Relaxed structures: N

Hydrostatic pressure was applied to N. The atoms and the lattice relaxed at each pressure.

N (Pa-3), relaxed in HSE06+D3 (VASP):
{"group": "Pa-3", "cell": {"a": 5.545}, "sites": [["N", "8c", 0.0574, 0.0574, 0.0574]]}

N (Pa-3), relaxed in rVV10 (Quantum ESPRESSO):
{"group": "Pa-3", "cell": {"a": 5.405}, "sites": [["N", "8c", 0.0592, 0.0592, 0.0592]]}

N (Pa-3), relaxed in r2SCAN+D3(BJ) (our DFT code):
{"group": "Pa-3", "cell": {"a": 5.555}, "sites": [["N", "8c", 0.0568, 0.0568, 0.0568]]}

N (Pa-3), relaxed in PBEsol+D3(BJ) (our DFT code):
{"group": "Pa-3", "cell": {"a": 5.702}, "sites": [["N", "8c", 0.0557, 0.0557, 0.0557]]}

N (Pa-3), relaxed in vdW-DF3-opt1 (Quantum ESPRESSO):
{"group": "Pa-3", "cell": {"a": 5.393}, "sites": [["N", "8c", 0.0593, 0.0593, 0.0593]]}

N (Pa-3), relaxed in r2SCAN+rVV10 (VASP):
{"group": "Pa-3", "cell": {"a": 5.338}, "sites": [["N", "8c", 0.0598, 0.0598, 0.0598]]}

N (Pa-3), at 1.5 GPa, relaxed in HSE06+D3 (VASP):
{"group": "Pa-3", "cell": {"a": 5.2}, "sites": [["N", "8c", 0.0611, 0.0611, 0.0611]]}

N (Pa-3), at 1.5 GPa, relaxed in rVV10 (Quantum ESPRESSO):
{"group": "Pa-3", "cell": {"a": 5.097}, "sites": [["N", "8c", 0.0627, 0.0627, 0.0627]]}

N (Pa-3), at 1.5 GPa, relaxed in r2SCAN+D3(BJ) (our DFT code):
{"group": "Pa-3", "cell": {"a": 5.141}, "sites": [["N", "8c", 0.0613, 0.0613, 0.0613]]}

N (Pa-3), at 1.5 GPa, relaxed in PBEsol+D3(BJ) (our DFT code):
{"group": "Pa-3", "cell": {"a": 5.146}, "sites": [["N", "8c", 0.0616, 0.0616, 0.0616]]}

N (Pa-3), at 1.5 GPa, relaxed in vdW-DF3-opt1 (Quantum ESPRESSO):
{"group": "Pa-3", "cell": {"a": 5.077}, "sites": [["N", "8c", 0.0629, 0.0629, 0.0629]]}

N (Pa-3), at 1.5 GPa, relaxed in r2SCAN+rVV10 (VASP):
{"group": "Pa-3", "cell": {"a": 5.061}, "sites": [["N", "8c", 0.0631, 0.0631, 0.0631]]}

N (Pa-3), at 1.5 GPa, relaxed in rev-vdW-DF2 (CP2K):
{"group": "Pa-3", "cell": {"a": 5.153}, "sites": [["N", "8c", 0.0619, 0.0619, 0.0619]]}

N (Pa-3), at 3 GPa, relaxed in HSE06+D3 (VASP):
{"group": "Pa-3", "cell": {"a": 5.036}, "sites": [["N", "8c", 0.0631, 0.0631, 0.0631]]}

N (Pa-3), at 3 GPa, relaxed in rVV10 (Quantum ESPRESSO):
{"group": "Pa-3", "cell": {"a": 4.951}, "sites": [["N", "8c", 0.0645, 0.0645, 0.0645]]}

N (Pa-3), at 3 GPa, relaxed in r2SCAN+D3(BJ) (our DFT code):
{"group": "Pa-3", "cell": {"a": 4.976}, "sites": [["N", "8c", 0.0633, 0.0633, 0.0633]]}

N (Pa-3), at 3 GPa, relaxed in PBEsol+D3(BJ) (our DFT code):
{"group": "Pa-3", "cell": {"a": 4.958}, "sites": [["N", "8c", 0.0639, 0.0639, 0.0639]]}

N (Pa-3), at 3 GPa, relaxed in vdW-DF3-opt1 (Quantum ESPRESSO):
{"group": "Pa-3", "cell": {"a": 4.927}, "sites": [["N", "8c", 0.0648, 0.0648, 0.0648]]}

N (Pa-3), at 3 GPa, relaxed in r2SCAN+rVV10 (VASP):
{"group": "Pa-3", "cell": {"a": 4.922}, "sites": [["N", "8c", 0.0648, 0.0648, 0.0648]]}

N (Pa-3), at 3 GPa, relaxed in rev-vdW-DF2 (CP2K):
{"group": "Pa-3", "cell": {"a": 4.987}, "sites": [["N", "8c", 0.0639, 0.0639, 0.0639]]}

N (Pa-3), at 4.5 GPa, relaxed in HSE06+D3 (VASP):
{"group": "Pa-3", "cell": {"a": 4.916}, "sites": [["N", "8c", 0.0646, 0.0646, 0.0646]]}

N (Pa-3), at 4.5 GPa, relaxed in rVV10 (Quantum ESPRESSO):
{"group": "Pa-3", "cell": {"a": 4.852}, "sites": [["N", "8c", 0.0658, 0.0658, 0.0658]]}

N (Pa-3), at 4.5 GPa, relaxed in r2SCAN+D3(BJ) (our DFT code):
{"group": "Pa-3", "cell": {"a": 4.868}, "sites": [["N", "8c", 0.0647, 0.0647, 0.0647]]}

N (Pa-3), at 4.5 GPa, relaxed in PBEsol+D3(BJ) (our DFT code):
{"group": "Pa-3", "cell": {"a": 4.84}, "sites": [["N", "8c", 0.0654, 0.0654, 0.0654]]}

N (Pa-3), at 4.5 GPa, relaxed in vdW-DF3-opt1 (Quantum ESPRESSO):
{"group": "Pa-3", "cell": {"a": 4.825}, "sites": [["N", "8c", 0.0662, 0.0662, 0.0662]]}

N (Pa-3), at 4.5 GPa, relaxed in r2SCAN+rVV10 (VASP):
{"group": "Pa-3", "cell": {"a": 4.826}, "sites": [["N", "8c", 0.0661, 0.0661, 0.0661]]}

N (Pa-3), at 4.5 GPa, relaxed in rev-vdW-DF2 (CP2K):
{"group": "Pa-3", "cell": {"a": 4.873}, "sites": [["N", "8c", 0.0653, 0.0653, 0.0653]]}
